Relaxed structures: TiRuAl5

Biaxial strain was applied to TiRuAl5 in the (001) plane. Positive strain is tensile. Indices refer to the conventional cell of the ordered crystal (P4/mmm). The atoms and the rest of the lattice relaxed, so that the only stress is the imposed one.

TiRuAl5 (P4/mmm), relaxed in PBEsol (VASP):
{"group": "P4/mmm", "cell": {"a": 4.105, "c": 6.618}, "sites": [["Al", "1c", 0.5, 0.5, 0], ["Al", "4i", 0, 0.5, 0.2923], ["Ru", "1b", 0, 0, 0.5], ["Ti", "1a", 0, 0, 0]]}

TiRuAl5 (P4/mmm), relaxed in rMS-RPBEl (VASP):
{"group": "P4/mmm", "cell": {"a": 4.136, "c": 6.676}, "sites": [["Al", "1c", 0.5, 0.5, 0], ["Al", "4i", 0, 0.5, 0.2933], ["Ru", "1b", 0, 0, 0.5], ["Ti", "1a", 0, 0, 0]]}

TiRuAl5 (P4/mmm), -1% biaxial strain in the (001) plane, relaxed in r2SCAN (VASP):
{"group": "P4/mmm", "cell": {"a": 4.073, "c": 6.67}, "sites": [["Al", "1c", 0.5, 0.5, 0], ["Al", "4i", 0, 0.5, 0.2923], ["Ru", "1b", 0, 0, 0.5], ["Ti", "1a", 0, 0, 0]]}

TiRuAl5 (P4/mmm), -1% biaxial strain in the (001) plane, relaxed in PBEsol (VASP):
{"group": "P4/mmm", "cell": {"a": 4.064, "c": 6.668}, "sites": [["Al", "1c", 0.5, 0.5, 0], ["Al", "4i", 0, 0.5, 0.2918], ["Ru", "1b", 0, 0, 0.5], ["Ti", "1a", 0, 0, 0]]}

TiRuAl5 (P4/mmm), -1% biaxial strain in the (001) plane, relaxed in rMS-RPBEl (VASP):
{"group": "P4/mmm", "cell": {"a": 4.094, "c": 6.726}, "sites": [["Al", "1c", 0.5, 0.5, 0], ["Al", "4i", 0, 0.5, 0.2928], ["Ru", "1b", 0, 0, 0.5], ["Ti", "1a", 0, 0, 0]]}

TiRuAl5 (P4/mmm), -2% biaxial strain in the (001) plane, relaxed in r2SCAN (VASP):
{"group": "P4/mmm", "cell": {"a": 4.032, "c": 6.718}, "sites": [["Al", "1c", 0.5, 0.5, 0], ["Al", "4i", 0, 0.5, 0.2915], ["Ru", "1b", 0, 0, 0.5], ["Ti", "1a", 0, 0, 0]]}

TiRuAl5 (P4/mmm), -2% biaxial strain in the (001) plane, relaxed in PBEsol (VASP):
{"group": "P4/mmm", "cell": {"a": 4.023, "c": 6.718}, "sites": [["Al", "1c", 0.5, 0.5, 0], ["Al", "4i", 0, 0.5, 0.2911], ["Ru", "1b", 0, 0, 0.5], ["Ti", "1a", 0, 0, 0]]}

TiRuAl5 (P4/mmm), -2% biaxial strain in the (001) plane, relaxed in rMS-RPBEl (VASP):
{"group": "P4/mmm", "cell": {"a": 4.053, "c": 6.777}, "sites": [["Al", "1c", 0.5, 0.5, 0], ["Al", "4i", 0, 0.5, 0.2921], ["Ru", "1b", 0, 0, 0.5], ["Ti", "1a", 0, 0, 0]]}

TiRuAl5 (P4/mmm), -3% biaxial strain in the (001) plane, relaxed in r2SCAN (VASP):
{"group": "P4/mmm", "cell": {"a": 3.99, "c": 6.768}, "sites": [["Al", "1c", 0.5, 0.5, 0], ["Al", "4i", 0, 0.5, 0.2907], ["Ru", "1b", 0, 0, 0.5], ["Ti", "1a", 0, 0, 0]]}

TiRuAl5 (P4/mmm), -3% biaxial strain in the (001) plane, relaxed in PBEsol (VASP):
{"group": "P4/mmm", "cell": {"a": 3.982, "c": 6.77}, "sites": [["Al", "1c", 0.5, 0.5, 0], ["Al", "4i", 0, 0.5, 0.2903], ["Ru", "1b", 0, 0, 0.5], ["Ti", "1a", 0, 0, 0]]}

TiRuAl5 (P4/mmm), -3% biaxial strain in the (001) plane, relaxed in rMS-RPBEl (VASP):
{"group": "P4/mmm", "cell": {"a": 4.011, "c": 6.83}, "sites": [["Al", "1c", 0.5, 0.5, 0], ["Al", "4i", 0, 0.5, 0.2913], ["Ru", "1b", 0, 0, 0.5], ["Ti", "1a", 0, 0, 0]]}

TiRuAl5 (P4/mmm), -3% biaxial strain in the (001) plane, other dimensions held, relaxed in r2SCAN (VASP):
{"group": "P4/mmm", "cell": {"a": 3.99, "c": 6.621}, "sites": [["Al", "1c", 0.5, 0.5, 0], ["Al", "4i", 0, 0.5, 0.2901], ["Ru", "1b", 0, 0, 0.5], ["Ti", "1a", 0, 0, 0]]}

TiRuAl5 (P4/mmm), -3% biaxial strain in the (001) plane, other dimensions held, relaxed in PBEsol (VASP):
{"group": "P4/mmm", "cell": {"a": 3.982, "c": 6.618}, "sites": [["Al", "1c", 0.5, 0.5, 0], ["Al", "4i", 0, 0.5, 0.2896], ["Ru", "1b", 0, 0, 0.5], ["Ti", "1a", 0, 0, 0]]}

TiRuAl5 (P4/mmm), -3% biaxial strain in the (001) plane, other dimensions held, relaxed in rMS-RPBEl (VASP):
{"group": "P4/mmm", "cell": {"a": 4.011, "c": 6.676}, "sites": [["Al", "1c", 0.5, 0.5, 0], ["Al", "4i", 0, 0.5, 0.2906], ["Ru", "1b", 0, 0, 0.5], ["Ti", "1a", 0, 0, 0]]}
